Relaxed structures: LaTi2Ga4

Films of LaTi2Ga4 with (100) faces were cut to different thicknesses. Each has the bulk's composition, and bare surfaces. Indices refer to the conventional cell of the ordered crystal (I4/mmm). The in-plane lattice was held at the bulk's, and all atoms relaxed.

LaTi2Ga4 (I4/mmm), relaxed in PBEsol:
{"group": "I4/mmm", "cell": {"a": 6.848, "c": 5.395}, "sites": [["Ga", "8h", 0.1946, 0.1946, 0.5], ["La", "2a", 0, 0, 0], ["Ti", "4d", 0, 0.5, 0.25]]}

The (100) surface of LaTi2Ga4 (I4/mmm), 3.4 Å film, relaxed in r2SCAN:
7
Lattice="6.9019 0 0 0 5.4731 0 0 0 15.663" pbc="T T F"
Ga 2.15 0 6.531
Ga 4.752 0 6.531
Ti 0 1.16 7.832
La 3.451 2.737 7.832
Ti 0 4.313 7.832
Ga 2.15 0 9.132
Ga 4.752 0 9.132

The (100) surface of LaTi2Ga4 (I4/mmm), 3.4 Å film, relaxed in PBEsol:
7
Lattice="6.8476 0 0 0 5.395 0 0 0 15.663" pbc="T T F"
Ga 2.11 0 6.522
Ga 4.737 0 6.522
Ti 0 1.168 7.832
La 3.424 2.697 7.832
Ti 0 4.227 7.832
Ga 2.11 0 9.142
Ga 4.737 0 9.142

The (100) surface of LaTi2Ga4 (I4/mmm), 6.8 Å film, relaxed in r2SCAN:
14
Lattice="6.9019 0 0 0 5.4731 0 0 0 19.0854" pbc="T T F"
Ga 2.066 0 6.657
Ga 4.836 0 6.657
La 3.451 2.737 7.344
Ti 0 1.307 7.863
Ti 0 4.166 7.863
Ga 2.052 0 9.309
Ga 4.85 0 9.309
Ga 1.399 2.737 9.776
Ga 5.503 2.737 9.776
Ti 3.451 1.429 11.223
Ti 3.451 4.044 11.223
La 0 0 11.741
Ga 1.385 2.737 12.429
Ga 5.517 2.737 12.429

The (100) surface of LaTi2Ga4 (I4/mmm), 6.8 Å film, relaxed in PBEsol:
14
Lattice="6.8476 0 0 0 5.395 0 0 0 19.0854" pbc="T T F"
Ga 2.056 0 6.644
Ga 4.792 0 6.644
La 3.424 2.697 7.437
Ti 0 1.295 7.865
Ti 0 4.099 7.865
Ga 2.05 0 9.298
Ga 4.798 0 9.298
Ga 1.374 2.697 9.787
Ga 5.473 2.697 9.787
Ti 3.424 1.402 11.221
Ti 3.424 3.993 11.221
La 0 0 11.648
Ga 1.368 2.697 12.441
Ga 5.479 2.697 12.441

The (100) surface of LaTi2Ga4 (I4/mmm), 10.3 Å film, relaxed in r2SCAN:
21
Lattice="6.9019 0 0 0 5.4731 0 0 0 22.5079" pbc="T T F"
Ga 2.057 0 6.589
Ga 4.845 0 6.589
La 3.451 2.737 7.337
Ti 0 1.319 7.883
Ti 0 4.154 7.883
Ga 2.147 0 9.196
Ga 4.755 0 9.196
Ga 1.446 2.737 9.821
Ga 5.455 2.737 9.821
La 0 0 11.254
Ti 3.451 1.356 11.254
Ti 3.451 4.117 11.254
Ga 1.446 2.737 12.687
Ga 5.455 2.737 12.687
Ga 2.147 0 13.312
Ga 4.755 0 13.312
Ti 0 1.319 14.624
Ti 0 4.154 14.624
La 3.451 2.737 15.171
Ga 2.057 0 15.919
Ga 4.845 0 15.919

The (100) surface of LaTi2Ga4 (I4/mmm), 10.3 Å film, relaxed in PBEsol:
21
Lattice="6.8476 0 0 0 5.395 0 0 0 22.5079" pbc="T T F"
Ga 2.041 0 6.598
Ga 4.807 0 6.598
La 3.424 2.697 7.429
Ti 0 1.3 7.901
Ti 0 4.095 7.901
Ga 2.128 0 9.21
Ga 4.72 0 9.21
Ga 1.421 2.697 9.845
Ga 5.427 2.697 9.845
La 0 0 11.254
Ti 3.424 1.334 11.254
Ti 3.424 4.061 11.254
Ga 1.421 2.697 12.663
Ga 5.427 2.697 12.663
Ga 2.128 0 13.298
Ga 4.72 0 13.298
Ti 0 1.3 14.607
Ti 0 4.095 14.607
La 3.424 2.697 15.079
Ga 2.041 0 15.91
Ga 4.807 0 15.91
